Relaxed structures: MgZn3O4

The amount of N in MgZn3O4 was varied, by putting it in place of one O atom (site 4 of 4) in cells of 32, 16 and 8 atoms. In each cell the atoms and the lattice relaxed.

N substituting for O (site 4 of 4) in MgZn3O4 (Pm), 6.25% N, spin-polarized, relaxed in PBEsol (VASP):
32
Lattice="5.6211 0 -5.183 5.6149 0 5.1753 0.0031 -6.5268 -5.1791" pbc="T T T"
O 3.743 -4.901 -7.156
Zn 3.752 -4.899 -5.162
Zn 9.35 -4.887 -5.17
Mg 6.572 -3.272 -5.181
O 1.878 -4.877 -4.586
O 7.48 -4.898 -4.565
O 4.695 -3.262 -4.579
O 7.496 -1.65 -4.59
Zn 1.86 -4.922 -2.592
Zn 7.483 -4.907 -2.59
Zn 10.304 -3.28 -2.599
Zn 4.686 -3.247 -2.595
Zn 1.865 -1.62 -2.586
Zn 7.478 -1.605 -2.596
Zn 4.712 0 -2.584
N 6.563 0 -2.054
O 3.755 -4.873 -1.979
O 0.948 -3.256 -1.981
O 6.566 -3.27 -1.985
O 9.373 -1.654 -1.983
O 3.74 -1.625 -1.977
Mg 6.569 -3.255 -0.001
Zn 3.748 -1.627 0.017
Zn 9.347 -1.64 0.009
Mg 6.564 0 0.017
Mg 0.946 0 0.053
O 4.691 -3.265 0.6
O 7.477 -1.629 0.614
O 4.687 0 0.628
O 10.278 0 0.592
Zn 4.664 0 2.613
O 6.545 0 3.235

N substituting for O (site 4 of 4) in MgZn3O4 (Pm), 12.5% N, spin-polarized, relaxed in PBEsol (VASP):
16
Lattice="0.0071 -3.262 -5.1789 -0.0071 -3.262 5.1789 -5.6286 -3.262 0.0081" pbc="T T T"
Zn -3.761 -4.925 -2.577
Zn -0.899 -3.262 -2.592
N -4.683 -6.524 -2.02
O -1.872 -4.876 -1.98
Mg -4.693 -6.524 0.049
Zn -1.888 -4.882 0.016
Mg -4.679 -3.262 0.031
Zn -1.888 -1.641 0.016
O -3.757 -8.149 0.612
O -0.948 -6.524 0.587
O -3.757 -4.899 0.612
O -0.945 -3.262 0.637
Zn -3.768 -4.861 2.602
Zn -0.945 -3.262 2.621
O -4.677 -6.524 3.21
O -1.879 -4.91 3.199

N substituting for O (site 4 of 4) in MgZn3O4 (Pm), 25% N, relaxed in PBEsol (VASP):
8
Lattice="0 3.1996 0 -0.0006 0 -5.2571 -5.6457 0 -0.0001" pbc="T T T"
Mg -4.707 0 -5.203
O -0.953 0 -4.63
O -3.742 1.6 -4.618
Zn -0.897 0 -2.633
Zn -3.781 1.6 -2.635
N -4.707 0 -2.019
O -1.895 1.6 -2.019
Zn -1.902 1.6 -0.013

N substituting for O (site 4 of 4) in MgZn3O4 (Pm), 25% N, relaxed in r2SCAN (VASP):
8
Lattice="0 3.1808 0 0.0005 0 -5.2636 -5.6779 0 0.001" pbc="T T T"
Mg -4.736 0 -5.209
O -0.944 0 -4.638
O -3.761 1.59 -4.629
Zn -0.908 0 -2.636
Zn -3.788 1.59 -2.641
N -4.745 0 -2.013
O -1.914 1.59 -2.022
Zn -1.914 1.59 -0.006
